Relaxed structures: Ir3Co

The amount of Ru in Ir3Co was varied, by putting it in place of one Co atom in cells of 32 and 16 atoms. In each cell the atoms and the lattice relaxed.

Ir3Co (Pmmm), spin-polarized, relaxed in PBEsol:
{"group": "Pmmm", "cell": {"a": 2.677, "b": 3.72, "c": 5.303}, "sites": [["Co", "1a", 0, 0, 0], ["Ir", "1c", 0, 0, 0.5], ["Ir", "2t", 0.5, 0.5, 0.2423]]}

Ir3Co (Pmmm), spin-polarized, relaxed in HSE06 (doubtful):
{"group": "Pmmm", "cell": {"a": 2.692, "b": 3.769, "c": 5.368}, "sites": [["Co", "1a", 0, 0, 0], ["Ir", "1c", 0, 0, 0.5], ["Ir", "2t", 0.5, 0.5, 0.2491]]}

Ru substituting for Co in Ir3Co (Pmmm), 12.5% Ru, spin-polarized, relaxed in PBEsol:
{"group": "Fmmm", "cell": {"a": 10.628, "b": 10.704, "c": 14.944}, "sites": [["Co", "4b", 0, 0, 0.5], ["Co", "8c", 0, 0.25, 0.25], ["Co", "8h", 0, 0.2489, 0], ["Co", "8i", 0, 0, 0.2503], ["Ir", "8d", 0.25, 0, 0.25], ["Ir", "8e", 0.25, 0.25, 0], ["Ir", "8f", 0.25, 0.25, 0.25], ["Ir", "8g", 0.249, 0, 0.5], ["Ir", "32p", 0.1211, 0.125, 0.3753], ["Ir", "32p", 0.1221, 0.1256, 0.126], ["Ru", "4a", 0, 0, 0]]}

Ru substituting for Co in Ir3Co (Pmmm), 12.5% Ru, spin-polarized, relaxed in r2SCAN (doubtful):
{"group": "Fmmm", "cell": {"a": 10.713, "b": 10.765, "c": 15.05}, "sites": [["Co", "4b", 0, 0, 0.5], ["Co", "8c", 0, 0.25, 0.25], ["Co", "8h", 0, 0.249, 0.5], ["Co", "8i", 0, 0, 0.2504], ["Ir", "8d", 0.25, 0, 0.25], ["Ir", "8e", 0.25, 0.25, 0], ["Ir", "8f", 0.25, 0.25, 0.25], ["Ir", "8g", 0.2499, 0, 0.5], ["Ir", "32p", 0.1218, 0.125, 0.3753], ["Ir", "32p", 0.1226, 0.1254, 0.1258], ["Ru", "4a", 0, 0, 0]]}

Ru substituting for Co in Ir3Co (Pmmm), 25% Ru, spin-polarized, relaxed in PBEsol:
{"group": "Fmmm", "cell": {"a": 7.498, "b": 10.654, "c": 10.699}, "sites": [["Co", "4b", 0, 0, 0.5], ["Co", "8i", 0, 0, 0.2487], ["Ir", "8c", 0, 0.25, 0.25], ["Ir", "8h", 0, 0.2493, 0.5], ["Ir", "32p", 0.2486, 0.1219, 0.3743], ["Ru", "4a", 0, 0, 0]]}

Ru substituting for Co in Ir3Co (Pmmm), 25% Ru, spin-polarized, relaxed in r2SCAN (doubtful):
{"group": "Fmmm", "cell": {"a": 7.554, "b": 10.732, "c": 10.77}, "sites": [["Co", "4b", 0, 0, 0.5], ["Co", "8i", 0, 0, 0.2511], ["Ir", "8c", 0, 0.25, 0.25], ["Ir", "8h", 0, 0.2497, 0.5], ["Ir", "32p", 0.2494, 0.1227, 0.3747], ["Ru", "4a", 0, 0, 0]]}

Ru substituting for Co in Ir3Co (Pmmm), 25% Ru, spin-polarized, relaxed in HSE06 (doubtful):
{"group": "Fmmm", "cell": {"a": 7.57, "b": 10.76, "c": 10.773}, "sites": [["Co", "4b", 0, 0, 0.5], ["Co", "8i", 0, 0, 0.25], ["Ir", "8c", 0, 0.25, 0.25], ["Ir", "8h", 0, 0.2472, 0], ["Ir", "32p", 0.2486, 0.1254, 0.1244], ["Ru", "4a", 0, 0, 0]]}
